Tetragonal Ru2PtAgAl2 from first principles

This crystal was built from Ru2PtCuAl2 (P4mm; itself made from RuAl2 by substitution) by replacing Cu by Ag.

Method
We optimised the atoms and lattice with plane-wave PBE in VASP, keeping the symmetry. For comparison we relaxed it with the machine-learned potential SevenNet-0.

Computing times, on virtual CPUs of a shared server
Method | k-points | One run
PBE (VASP) | 12×12×4 | 3.9 min on 1 CPU
SevenNet-0 | n/a | under 1 s on 1 CPU
One run is the wall time to compute the 6-atom cell from scratch, at fixed geometry with those k-points, plus any analysis of its bands, orbitals and charges, which differs between methods.

The density of states is a broadened average over interpolated bands, and can be 20% or more from the value at the Fermi level itself. Bulk Ru2PtAgAl2 was computed with parallel spins. At its relaxed geometry under PBE, the lower of two antiparallel starts ends within 15 meV per magnetic atom, so the true order is left open.

Properties
Formation energy (eV/atom): PBE gives −0.268, SevenNet-0 gives −0.345
Spin moment per atom (μB): PBE gives 0.28
Volume per atom (Å³): PBE gives 14.80, SevenNet-0 gives 14.72
Bulk modulus (GPa): SevenNet-0 gives 199
Density of states at E_F (states/eV per atom): PBE gives 0.48

It has no band gap in PBE, and the states at the Fermi level are mainly Ru d.

Stability
At 0 K, SevenNet-0 finds it unstable, with imaginary vibration in a supercell of 24 atoms (down to 214i cm⁻¹).

Structure
The crystal is tetragonal (P4mm). Its primitive cell in POSCAR format:
Ru2PtAgAl2
1.0
2.9623 0 0
0 2.9623 0
0 0 10.1194
Al Ag Ru Pt
2 1 2 1
Direct
0 0 0.6367
0 0 0.3516
0.5 0.5 0.8134
0 0 0.0075
0.5 0.5 0.4983
0.5 0.5 0.1924